Relaxed structures: Li2NiIn

Biaxial strain was applied to Li2NiIn in the (111) plane. Positive strain is tensile. The atoms and the rest of the lattice relaxed, so that the only stress is the imposed one.

Li2NiIn (F-43m), -2.4% biaxial strain in the (111) plane, relaxed in PBEsol (VASP):
{"group": "R3m", "cell": {"a": 4.224, "c": 10.748}, "sites": [["In", "3a", 0, 0, 0.7498], ["Li", "3a", 0, 0, 0.2501], ["Li", "3a", 0, 0, 0.503], ["Ni", "3a", 0, 0, 0.9971]]}

Li2NiIn (F-43m), -2.4% biaxial strain in the (111) plane, relaxed in LDA (SIESTA):
{"group": "R3m", "cell": {"a": 4.166, "c": 10.615}, "sites": [["In", "3a", 0, 0, 0.2501], ["Li", "3a", 0, 0, 0.4969], ["Li", "3a", 0, 0, 0.7497], ["Ni", "3a", 0, 0, 0.0033]]}

Li2NiIn (F-43m), -1.2% biaxial strain in the (111) plane, relaxed in PBEsol (VASP):
{"group": "R3m", "cell": {"a": 4.276, "c": 10.668}, "sites": [["In", "3a", 0, 0, 0.2501], ["Li", "3a", 0, 0, 0.4986], ["Li", "3a", 0, 0, 0.7499], ["Ni", "3a", 0, 0, 0.0013]]}

Li2NiIn (F-43m), -1.2% biaxial strain in the (111) plane, relaxed in LDA (SIESTA):
{"group": "R3m", "cell": {"a": 4.217, "c": 10.527}, "sites": [["In", "3a", 0, 0, 0.25], ["Li", "3a", 0, 0, 0.4984], ["Li", "3a", 0, 0, 0.75], ["Ni", "3a", 0, 0, 0.0016]]}

Li2NiIn (F-43m), +1.2% biaxial strain in the (111) plane, relaxed in PBEsol (VASP):
{"group": "R3m", "cell": {"a": 4.379, "c": 10.544}, "sites": [["In", "3a", 0, 0, 0.2498], ["Li", "3a", 0, 0, 0.5012], ["Li", "3a", 0, 0, 0.7501], ["Ni", "3a", 0, 0, 0.9989]]}

Li2NiIn (F-43m), +1.2% biaxial strain in the (111) plane, relaxed in LDA (SIESTA):
{"group": "R3m", "cell": {"a": 4.32, "c": 10.39}, "sites": [["In", "3a", 0, 0, 0.2499], ["Li", "3a", 0, 0, 0.5012], ["Li", "3a", 0, 0, 0.7501], ["Ni", "3a", 0, 0, 0.9987]]}

Li2NiIn (F-43m), +2.4% biaxial strain in the (111) plane, relaxed in PBEsol (VASP):
{"group": "R3m", "cell": {"a": 4.431, "c": 10.496}, "sites": [["In", "3a", 0, 0, 0.2496], ["Li", "3a", 0, 0, 0.5022], ["Li", "3a", 0, 0, 0.7503], ["Ni", "3a", 0, 0, 0.998]]}

Li2NiIn (F-43m), +2.4% biaxial strain in the (111) plane, relaxed in LDA (SIESTA):
{"group": "R3m", "cell": {"a": 4.371, "c": 10.338}, "sites": [["In", "3a", 0, 0, 0.2497], ["Li", "3a", 0, 0, 0.5027], ["Li", "3a", 0, 0, 0.7502], ["Ni", "3a", 0, 0, 0.9974]]}

Li2NiIn (F-43m), +2.4% biaxial strain in the (111) plane, other dimensions held, relaxed in PBEsol (VASP):
{"group": "R3m", "cell": {"a": 4.431, "c": 10.6}, "sites": [["In", "3a", 0, 0, 0.2496], ["Li", "3a", 0, 0, 0.5015], ["Li", "3a", 0, 0, 0.7502], ["Ni", "3a", 0, 0, 0.9986]]}

Li2NiIn (F-43m), +2.4% biaxial strain in the (111) plane, other dimensions held, relaxed in LDA (SIESTA):
{"group": "R3m", "cell": {"a": 4.371, "c": 10.455}, "sites": [["In", "3a", 0, 0, 0.2497], ["Li", "3a", 0, 0, 0.5019], ["Li", "3a", 0, 0, 0.7502], ["Ni", "3a", 0, 0, 0.9982]]}
